Monoclinic Mn2VPO7 from first principles

The starting structure is Materials Project mp-1210613.

Method
VASP relaxed the atoms and the lattice in PBE+U, with PBE PAW potentials (O, P, V_pv, Mn_pv), a 520 eV cutoff, Gaussian smearing of 0.05 eV, U = 3.25 eV on V d, U = 3.9 eV on Mn d and 4×4×5 k-points along the computed cell's own vectors. r2SCAN was run once at that geometry, with no U, from the same starting spins. The spins are collinear and spin–orbit coupling is left out, so no moment has an orbital part. An atom's moment is the part within a sphere round it, so the atoms' moments needn't add up to the cell's. In a test, such moments on V to Ni lay typically 0.2 to 0.4 μB from measured ordered moments. In a test, a search of spin orders like the one below ended with antiparallel spins for three in four known antiferromagnets, and with parallel ones for seven in eight ferromagnets.

Computing times, on virtual CPUs of a shared Intel Xeon server
Method | k-points | Work | Runs | Total CPU time
PBE+U (VASP) | 4×4×5 | 1 cell of 11 atoms, relaxed | 7 | 3.1 h
r2SCAN (VASP) | 4×4×5 | 1 cell of 11 atoms, fixed geometry | 1 | 14 min
A total includes any relaxation, mostly from another method's geometry, and further runs for band edges, spin states, other properties or references, whose cells and meshes can differ.

The PBE+U formation energy is against the pure elements, each relaxed by the same method but with no U on V or Mn. It includes the fitted corrections of Wang et al. (2021) that the Materials Project uses: −0.687 eV for each O, −1.700 eV for each V and −1.668 eV for each Mn. In a test on known compounds, such values lay typically 0.05 eV per atom from measured enthalpies, and over 0.18 in one case of ten. It doesn't show whether the crystal is stable against other compounds.

Results
Net spin moment of the 11-atom cell: PBE+U gives 10.00 μB, r2SCAN gives 10.00 μB
Formation energy: PBE+U gives −2.463 eV/atom
Volume: PBE+U gives 12.55 Å³ per atom

In PBE+U the state given has parallel spins, and a gap at the computed k-points. Its spins started with sizes of 3 μB on V and 5 μB on Mn. The crystal was first relaxed from a start with parallel spins, and two other patterns of signs were then tried at that geometry. The first state is the one given. The nearest other had antiparallel spins that cancel, and lay 3 meV per atom of Mn above it. So small a difference leaves the true order open. The relaxation kept the symmetry of the atoms and their starting spins. Any distortions of under 0.02 Å were then averaged out.

Structure
The crystal is monoclinic (Cm). Its 11-atom cell in fractional coordinates:
a, b, c = 5.504, 5.504, 4.868 Å; α, β, γ = 97.52°, 97.52°, 106.34°
O 0.2114 0.2114 0.6096
O 0.999 0.999 0.0313
O 0.5938 0.5938 0.7481
O 0.6946 0.0256 0.492
O 0.0256 0.6946 0.492
O 0.5392 0.2493 0.0541
O 0.2493 0.5392 0.0541
P 0.3949 0.3949 0.8746
V 0.8577 0.8577 0.6855
Mn 0.3162 0.934 0.2794
Mn 0.934 0.3162 0.2794

Spin moments in μB, in the same order of atoms:
PBE+U: 0.03 −0.02 0.00 −0.03 −0.03 0.03 0.03 0.02 0.34 4.61 4.61
r2SCAN: 0.04 0.00 0.01 −0.02 −0.02 0.04 0.04 0.02 0.42 4.50 4.50